Relaxed structures from a DFT study of P on Ti's site in BaTiO3 (P4mm)

They can include metastable forms and reference structures, such as a clean host or a free molecule. Learned potentials proposed many of the starting structures, and made any amorphous part.

A periodic cell (Ba12O36PTi11, charge +1), relaxed in DD-RSH-CAM:
60
Lattice="-3.972 -7.944 -4.1134 3.972 -7.944 4.1134 -7.944 3.972 4.1134" pbc="T T T"
Ti -6.03 -5.968 -2.248
O -2.002 -11.9 -1.975
O -3.964 -9.847 -1.976
O -2.035 -7.331 -1.973
O -4.339 -5.949 -1.993
O -2.009 -4.595 -1.987
Ba -3.968 -7.812 -0.064
Ba -3.948 -4.059 -0.104
Ba -7.887 -4.043 -0.086
Ba -4.029 -11.869 0.014
Ba -0.06 -7.889 -0.012
Ba -11.869 -3.913 0.046
Ba 0.03 -11.926 0.075
O -2.005 -9.858 0.112
O -5.917 -2.027 0.117
O -1.973 -2.03 0.099
O -5.978 -9.868 0.173
O -6.029 -5.955 0.244
O -9.961 -5.933 0.223
O -1.967 -5.931 0.373
P -9.499 -1.997 1.652
Ti -2.044 -9.917 1.939
Ti -5.955 -9.815 1.94
O -7.975 -2.017 1.936
Ti -5.827 -1.968 1.893
Ti -1.94 -1.972 1.908
Ti -9.911 -6.138 2.014
Ti -5.937 -5.88 2.014
O -2.093 -11.847 2.057
O 0.063 -9.98 2.125
O -3.986 -9.882 2.091
O 1.987 -7.921 2.131
Ti -1.957 -5.921 2.066
O -3.995 -2.024 2.092
O -5.994 -0.093 2.125
O -2.094 -0.049 2.06
O -7.955 -9.907 2.174
O -6.001 -7.95 2.177
O -1.97 -7.961 2.181
O -8.053 -5.896 2.189
O -4.025 -5.93 2.178
O 0.024 -5.937 2.185
O -5.998 -3.978 2.173
O -1.965 -3.903 2.188
O -4.111 1.967 2.154
Ba -3.923 -7.856 4.055
Ba -0.039 -7.94 4.098
Ba -3.959 -3.909 4.092
Ba -7.974 -0.039 4.063
Ba -3.968 0.001 4.066
O -5.793 -9.945 4.242
O 1.902 -5.948 4.167
O -5.965 -5.962 4.318
O -2.029 -5.939 4.299
O -5.986 -1.975 4.329
Ti -2.009 -5.883 6.097
Ti -5.965 -5.736 6.107
Ti -5.964 -1.963 6.126
O -4.06 -6.016 6.282
O -2.037 -4.004 6.253
